Monoclinic Ba2ZnAgPb2 from first principles

This crystal was derived from BaZnPb (P63/mmc) by replacing 50% of the Zn by Ag in an ordered pattern.

PBEsol: plane-wave DFT (VASP), gave the structure
SevenNet-l3i5: machine-learned potential, relaxed for itself

Computing times, on virtual CPUs of a shared AMD EPYC server
Method | k-points | One run
PBEsol (VASP) | 7×7×7 | 7.2 min on 16 CPUs
r2SCAN (VASP) | 7×7×7 | 24 min on 16 CPUs
SevenNet-l3i5 | n/a | under 1 s on 1 CPU
One run is the wall time to compute the 12-atom cell from scratch, at fixed geometry with those k-points, plus any analysis of its bands, orbitals and charges, which differs between methods.

The density of states is a broadened average over interpolated bands, and can be 20% or more from the value at the Fermi level itself.

Monoclinic, C2/m (No. 12), with a = 21.115 Å, b = 4.763 Å, c = 8.358 Å, β = 113.2°
Ag 4i (0.1244, 0, 0.787)
Zn 4i (0.6254, 0, 0.291)
Ba 4i (0.2535, 0, 0.249), 2a (0, 0, 0), 2d (0, 1/2, 1/2)
Pb 4i (0.1258, 0, 0.451), 4i (0.3752, 0, 0.034)

At 0 K, SevenNet-l3i5 finds no imaginary vibration in a supercell of 48 atoms. Its PBEsol energy of mixing from BaZnPb and BaAgPb in the P63/mmc structure is −8 meV/atom.

Formation energy (eV/atom): PBEsol gives −0.399, SevenNet-l3i5 gives −0.448
Volume per atom (Å³): PBEsol gives 32.18, SevenNet-l3i5 gives 34.48
Bulk modulus (GPa): SevenNet-l3i5 gives 33
Density of states within 0.4 eV of E_F (states/eV per atom): PBEsol gives 0.71

It has no band gap in PBEsol.